Relaxed structures: NaLiNb2O6

Superlattices of NaLiNb2O6 and NaLiTa2O6 were built with (0001) interfaces. Each has n planes of Nb and then n of Ta, and n was varied. Indices refer to the conventional cell of the ordered crystal (R3). Each stands free: its atoms and lattice relaxed, so the two kinds of layer share one in-plane lattice. The two pure crystals are given unstrained, in the same structure.

NaLiTaNbO6 (R3), 1 + 1 superlattice, relaxed in LDA (VASP):
{"group": "R3", "cell": {"a": 5.272, "c": 13.661}, "sites": [["Li", "3a", 0, 0, 0.2175], ["Na", "3a", 0, 0, 0.7369], ["Nb", "3a", 0, 0, 0.5046], ["O", "9b", 0.0057, 0.389, 0.265], ["O", "9b", 0.0107, 0.5879, 0.7671], ["Ta", "3a", 0, 0, 0.0012]]}

NaLiTaNbO6 (R3), 2 + 2 superlattice, relaxed in LDA (VASP):
{"group": "R3", "cell": {"a": 5.275, "c": 27.317}, "sites": [["Li", "3a", 0, 0, 0.3922], ["Li", "3a", 0, 0, 0.8919], ["Na", "3a", 0, 0, 0.1324], ["Na", "3a", 0, 0, 0.6304], ["Nb", "3a", 0, 0, 0.2478], ["Nb", "3a", 0, 0, 0.9995], ["O", "9b", 0.0053, 0.616, 0.8676], ["O", "9b", 0.0055, 0.6146, 0.3673], ["O", "9b", 0.0108, 0.4236, 0.6165], ["O", "9b", 0.012, 0.4221, 0.1163], ["Ta", "3a", 0, 0, 0.4993], ["Ta", "3a", 0, 0, 0.7473]]}

NaLiTa2O6 (R3), relaxed in LDA (VASP):
{"group": "R3", "cell": {"a": 5.282, "c": 13.65}, "sites": [["Li", "3a", 0, 0, 0.7827], ["Na", "3a", 0, 0, 0.2611], ["O", "9b", 0.0572, 0.3386, 0.0691], ["O", "9b", 0.0894, 0.7451, 0.5671], ["Ta", "3a", 0, 0, 0.4938], ["Ta", "3a", 0, 0, 0.9973]]}
